Monoclinic LiCa2Fe2 from first principles

The starting structure is that of Ca2Pt2In (C2/c), with Pt replaced by Fe, and In replaced by Li.

Method
VASP relaxed the atoms and the lattice in PBE, with PBE PAW potentials (Li_sv, Ca_pv, Fe_pv), a 520 eV cutoff, Gaussian smearing of 0.1 eV and 5×5×3 k-points along the computed cell's own vectors. The spins are collinear and spin–orbit coupling is left out, so no moment has an orbital part. An atom's moment is the part within a sphere round it, so the atoms' moments needn't add up to the cell's. In a test, such moments on V to Ni lay typically 0.2 to 0.4 μB from measured ordered moments. In a test, a search of spin orders like the one below ended with antiparallel spins for three in four known antiferromagnets, and with parallel ones for seven in eight ferromagnets.

Computing times, on virtual CPUs of a shared Intel Xeon server
Method | k-points | Work | Runs | Total CPU time
PBE (VASP) | 5×5×3 | 1 cell of 10 atoms, relaxed | 6 | 10 h
A total includes any relaxation, mostly from another method's geometry, and further runs for band edges, spin states, other properties or references, whose cells and meshes can differ.

The PBE formation energy is against the pure elements, each relaxed by the same method, and has no fitted corrections. In a test on known compounds, such values lay typically 0.05 eV per atom from measured enthalpies, and over 0.18 in one case of ten.

Structure
The crystal is monoclinic, C2/c (No. 15), with a = 9.704 Å, b = 5.825 Å, c = 8.221 Å, β = 103.3°. These and the sites are of the conventional cell, and the computed one has 10 atoms.

Element | Site | Position | Spin moment in PBE (μB)
Li | 4e | 0, 0.1328, 1/4 | −0.01
Ca | 8f | 0.3541, 0.1445, 0.3532 | −0.12
Fe | 8f | 0.1565, 0.1527, 0.0005 | 2.41

Results
Property | Method and value
Net spin moment of the 10-atom cell | PBE gives 9.05 μB
Formation energy | PBE gives 0.361 eV/atom
Volume | PBE gives 22.61 Å³ per atom

In PBE the state given has parallel spins, and no gap or one of under 0.1 eV. Its spins started with sizes of 3 μB on Fe. The crystal was first relaxed from a start with parallel spins, and two other patterns of signs were then tried at that geometry. The first state is the one given. The nearest other had antiparallel spins that cancel, and lay 19 meV per atom of Fe above it. An order that wasn't tried may lie lower. The relaxation kept the symmetry of the atoms and their starting spins. Any distortions of under 0.02 Å were then averaged out.

As the formation energy is positive, the crystal is unstable against its elements in this method.